Hexagonal Ta4AlB10 from first principles

The starting structure is a calculated one, made by putting other elements into a structure from the Materials Project or the Crystallography Open Database and relaxing it with the learned potential PET-OMat.

We optimised the atoms and lattice with plane-wave r2SCAN in our DFT code, keeping the symmetry. For comparison we relaxed it with PBEsol (our DFT code), the machine-learned potential PET-MAD-S 1.6 and the hybrid HSE06 (our DFT code).

Computing times, on virtual CPUs of a shared AMD EPYC server
Method | k-points | One run
r2SCAN (our DFT code) | 12×12×2 | 38 s on 1 CPU
r2SCAN (VASP) | 12×12×2 | not given
PBEsol (our DFT code) | 12×12×2 | 23 s on 1 CPU
v2-sregTM (VASP) | 12×12×2 | not given
r2SCAN+SOC (our DFT code) | 12×12×2 | 1.7 min on 1 CPU
HSE06 (our DFT code) | 11×11×2 | 46 s on 4 CPUs
HSEsol+SOC (our DFT code) | 11×11×2 | 59 s on 16 CPUs
PET-MAD-S 1.6 | n/a | under 1 s on 1 CPU
One run is the wall time to compute the 15-atom cell from scratch, at fixed geometry with those k-points, plus any analysis of its bands, orbitals and charges, which differs between methods.

HSE06 tends to make a metal's bands too wide and its moments too large, so a GGA is often nearer to measurement. The density of states is a broadened average over interpolated bands, and can be 20% or more from the value at the Fermi level itself. The k-mesh alone can make changes of about 3% in the density of states, so its trend here is hardly resolved.

The crystal is hexagonal (P6/mmm). Its primitive cell in fractional coordinates:
a, b, c = 3.05, 3.05, 16.803 Å; α, β, γ = 90°, 90°, 120°
B 0.3333 0.6667 0.5
B 0.6667 0.3333 0.5
B 0.3333 0.6667 0.0966
B 0.6667 0.3333 0.9034
B 0.6667 0.3333 0.0966
B 0.3333 0.6667 0.9034
B 0.3333 0.6667 0.3012
B 0.6667 0.3333 0.6988
B 0.6667 0.3333 0.3012
B 0.3333 0.6667 0.6988
Al 0 0 0
Ta 0 0 0.2038
Ta 0 0 0.7962
Ta 0 0 0.4015
Ta 0 0 0.5985

Property | Method and value
Formation energy (eV/atom) | r2SCAN gives −0.553, PBEsol gives −0.583, PET-MAD-S 1.6 gives −0.559, HSE06 gives −0.590
Bulk modulus (GPa) | PBEsol gives 273, PET-MAD-S 1.6 gives 225, HSE06 gives 280
Density of states within 0.4 eV of E_F (states/eV per atom) | r2SCAN gives 0.24, PBEsol gives 0.26, HSE06 gives 0.21
Shear modulus (GPa) | PBEsol gives 170, PET-MAD-S 1.6 gives 140, HSE06 gives 171

At 0 K, PBEsol finds no imaginary vibration at the zone centre.